Relaxed structures: Rh5NiAl4

Films of Rh5NiAl4 with (110) faces were cut to different thicknesses. Each has the bulk's composition, and bare surfaces. The in-plane lattice was held at the bulk's, and all atoms relaxed.

Rh5NiAl4 (P4/mmm), spin-polarized, relaxed in PBEsol:
{"group": "P4/mmm", "cell": {"a": 2.968, "c": 14.702}, "sites": [["Al", "2g", 0, 0, 0.1932], ["Al", "2g", 0, 0, 0.398], ["Ni", "1a", 0, 0, 0], ["Rh", "1d", 0.5, 0.5, 0.5], ["Rh", "2h", 0.5, 0.5, 0.0978], ["Rh", "2h", 0.5, 0.5, 0.299]]}

The (110) surface of Rh5NiAl4 (P4/mmm), 4.2 Å film, spin-polarized, relaxed in r2SCAN:
20
Lattice="14.782 0 0 0 4.2045 0 0 0 15.0987" pbc="T T F"
Ni 0 2.102 6.447
Rh 4.398 0 6.529
Rh 7.391 0 6.527
Rh 10.384 0 6.529
Al 2.904 2.102 6.479
Al 5.892 2.102 6.535
Al 8.89 2.102 6.535
Al 11.878 2.102 6.479
Rh 1.42 0 6.613
Rh 13.362 0 6.613
Rh 1.42 2.102 8.485
Rh 13.362 2.102 8.485
Al 2.904 0 8.619
Al 5.892 0 8.563
Al 8.89 0 8.563
Al 11.878 0 8.619
Rh 4.398 2.102 8.57
Rh 7.391 2.102 8.572
Rh 10.384 2.102 8.57
Ni 0 0 8.652

The (110) surface of Rh5NiAl4 (P4/mmm), 4.2 Å film, spin-polarized, relaxed in PBEsol:
20
Lattice="14.7016 0 0 0 4.1978 0 0 0 15.0987" pbc="T T F"
Ni 0 2.099 6.385
Al 2.867 2.099 6.42
Al 11.834 2.099 6.42
Rh 4.353 0 6.548
Rh 7.351 0 6.542
Rh 10.349 0 6.548
Al 5.853 2.099 6.516
Al 8.849 2.099 6.516
Rh 1.405 0 6.672
Rh 13.296 0 6.672
Rh 1.405 2.099 8.427
Rh 13.296 2.099 8.427
Al 5.853 0 8.583
Al 8.849 0 8.583
Rh 4.353 2.099 8.551
Rh 7.351 2.099 8.557
Rh 10.349 2.099 8.551
Ni 0 0 8.714
Al 2.867 0 8.679
Al 11.834 0 8.679

The (110) surface of Rh5NiAl4 (P4/mmm), 6.3 Å film, spin-polarized, relaxed in r2SCAN:
30
Lattice="14.782 0 0 0 4.2045 0 0 0 17.1974" pbc="T T F"
Ni 0 2.102 6.496
Al 2.873 2.102 6.458
Al 5.897 2.102 6.474
Al 8.885 2.102 6.474
Al 11.909 2.102 6.458
Rh 1.467 0 6.599
Rh 4.426 0 6.569
Rh 7.391 0 6.579
Rh 10.356 0 6.569
Rh 13.315 0 6.599
Ni 0 0 8.599
Al 2.925 0 8.599
Al 5.899 0 8.599
Al 8.883 0 8.599
Al 11.857 0 8.599
Rh 1.441 2.102 8.599
Rh 4.42 2.102 8.599
Rh 7.391 2.102 8.599
Rh 10.362 2.102 8.599
Rh 13.341 2.102 8.599
Rh 1.467 0 10.598
Rh 4.426 0 10.628
Rh 7.391 0 10.619
Rh 10.356 0 10.628
Rh 13.315 0 10.598
Ni 0 2.102 10.702
Al 2.873 2.102 10.74
Al 5.897 2.102 10.724
Al 8.885 2.102 10.724
Al 11.909 2.102 10.74

The (110) surface of Rh5NiAl4 (P4/mmm), 6.3 Å film, spin-polarized, relaxed in PBEsol:
30
Lattice="14.7016 0 0 0 4.1978 0 0 0 17.1974" pbc="T T F"
Al 2.836 2.099 6.432
Al 11.865 2.099 6.432
Ni 0 2.099 6.493
Al 5.856 2.099 6.465
Al 8.845 2.099 6.465
Rh 1.44 0 6.614
Rh 4.389 0 6.573
Rh 7.351 0 6.587
Rh 10.313 0 6.573
Rh 13.261 0 6.614
Ni 0 0 8.599
Al 2.903 0 8.599
Al 5.861 0 8.599
Al 8.84 0 8.599
Al 11.798 0 8.599
Rh 1.424 2.099 8.599
Rh 4.386 2.099 8.599
Rh 7.351 2.099 8.599
Rh 10.315 2.099 8.599
Rh 13.278 2.099 8.599
Rh 1.44 0 10.584
Rh 4.389 0 10.624
Rh 7.351 0 10.611
Rh 10.313 0 10.624
Rh 13.261 0 10.584
Ni 0 2.099 10.705
Al 5.856 2.099 10.732
Al 8.845 2.099 10.732
Al 2.836 2.099 10.766
Al 11.865 2.099 10.766

The (110) surface of Rh5NiAl4 (P4/mmm), 8.4 Å film, spin-polarized, relaxed in r2SCAN:
40
Lattice="14.782 0 0 0 4.2045 0 0 0 19.2961" pbc="T T F"
Al 2.891 2.102 6.434
Al 11.891 2.102 6.434
Ni 0 2.102 6.495
Al 5.9 2.102 6.458
Al 8.882 2.102 6.458
Rh 1.459 0 6.616
Rh 4.419 0 6.566
Rh 7.391 0 6.57
Rh 10.362 0 6.566
Rh 13.323 0 6.616
Al 2.914 0 8.602
Al 5.901 0 8.576
Al 8.881 0 8.576
Al 11.868 0 8.602
Rh 1.476 2.102 8.572
Rh 4.436 2.102 8.619
Rh 7.391 2.102 8.627
Rh 10.346 2.102 8.619
Rh 13.306 2.102 8.572
Ni 0 0 8.651
Ni 0 2.102 10.645
Rh 1.476 0 10.724
Rh 4.436 0 10.677
Rh 7.391 0 10.67
Rh 10.346 0 10.677
Rh 13.306 0 10.724
Al 2.914 2.102 10.694
Al 5.901 2.102 10.72
Al 8.881 2.102 10.72
Al 11.868 2.102 10.694
Rh 1.459 2.102 12.68
Rh 4.419 2.102 12.73
Rh 7.391 2.102 12.726
Rh 10.362 2.102 12.73
Rh 13.323 2.102 12.68
Ni 0 0 12.801
Al 5.9 0 12.838
Al 8.882 0 12.838
Al 2.891 0 12.862
Al 11.891 0 12.862

The (110) surface of Rh5NiAl4 (P4/mmm), 8.4 Å film, spin-polarized, relaxed in PBEsol:
40
Lattice="14.7016 0 0 0 4.1978 0 0 0 19.2961" pbc="T T F"
Al 2.846 2.099 6.394
Al 5.859 2.099 6.448
Al 8.843 2.099 6.448
Al 11.856 2.099 6.394
Ni 0 2.099 6.45
Rh 4.374 0 6.579
Rh 7.351 0 6.581
Rh 10.328 0 6.579
Rh 1.422 0 6.662
Rh 13.279 0 6.662
Rh 1.446 2.099 8.528
Rh 13.256 2.099 8.528
Al 2.881 0 8.632
Al 5.862 0 8.586
Al 8.84 0 8.586
Al 11.82 0 8.632
Rh 4.401 2.099 8.612
Rh 7.351 2.099 8.624
Rh 10.301 2.099 8.612
Ni 0 0 8.709
Ni 0 2.099 10.587
Rh 4.401 0 10.684
Rh 7.351 0 10.672
Rh 10.301 0 10.684
Al 2.881 2.099 10.664
Al 5.862 2.099 10.71
Al 8.84 2.099 10.71
Al 11.82 2.099 10.664
Rh 1.446 0 10.768
Rh 13.256 0 10.768
Rh 1.422 2.099 12.635
Rh 13.279 2.099 12.635
Rh 4.374 2.099 12.717
Rh 7.351 2.099 12.715
Rh 10.328 2.099 12.717
Ni 0 0 12.846
Al 5.859 0 12.848
Al 8.843 0 12.848
Al 2.846 0 12.902
Al 11.856 0 12.902
